Relaxed structures: In2AlAs3

Films of In2AlAs3 with (100) faces were cut to different thicknesses. Each has the bulk's composition, and bare surfaces. Indices refer to the conventional cell of the ordered crystal (I-4m2). On the cubic axes of the simpler crystal in which Al and In aren't told apart, (100) is of the type {110}. The in-plane lattice was held at the bulk's, and all atoms relaxed.

The (100) surface of In2AlAs3 (I-4m2), 4.3 Å film, relaxed in PBE (GPAW):
12
Lattice="4.2576 0 0 0 18.0579 0 0 0 15.1288" pbc="T T F"
As 2.129 2.953 6.149
As 2.129 8.842 6.254
As 2.129 14.616 6.301
In 0 1.825 7.206
In 0 7.695 7.295
Al 0 13.73 7.306
Al 2.129 4.701 7.822
In 2.129 16.724 7.834
In 2.129 10.854 7.923
As 0 5.587 8.828
As 0 17.871 8.875
As 0 11.982 8.98

The (100) surface of In2AlAs3 (I-4m2), 6.4 Å film, relaxed in PBE (GPAW):
18
Lattice="4.2576 0 0 0 18.0579 0 0 0 17.2576" pbc="T T F"
As 2.129 9.089 6.189
As 2.129 14.875 6.239
As 2.129 3.222 6.332
In 0 7.694 6.845
In 0 1.796 6.896
Al 0 13.744 6.93
Al 2.129 4.278 8.629
As 0 5.695 8.629
In 2.129 10.29 8.629
As 0 11.945 8.629
In 2.129 16.173 8.629
As 0 17.816 8.629
Al 0 13.744 10.327
In 0 1.796 10.362
In 0 7.694 10.412
As 2.129 3.222 10.925
As 2.129 14.875 11.019
As 2.129 9.089 11.069

The (100) surface of In2AlAs3 (I-4m2), 8.5 Å film, relaxed in PBE (GPAW):
24
Lattice="4.2576 0 0 0 18.0579 0 0 0 19.3863" pbc="T T F"
As 2.129 9.103 6.191
As 2.129 14.792 6.209
As 2.129 3.26 6.285
In 0 1.903 7
In 0 7.773 6.99
Al 0 13.757 7.048
In 2.129 16.3 8.426
Al 2.129 4.395 8.495
In 2.129 10.419 8.52
As 0 17.894 8.625
As 0 5.759 8.691
As 0 12.022 8.787
As 2.129 2.993 10.6
As 2.129 14.788 10.696
As 2.129 8.865 10.762
In 0 1.39 10.866
Al 0 13.424 10.891
In 0 7.271 10.96
Al 2.129 4.728 12.338
In 2.129 10.932 12.386
In 2.129 16.802 12.396
As 0 12.289 13.101
As 0 0.074 13.195
As 0 5.763 13.177
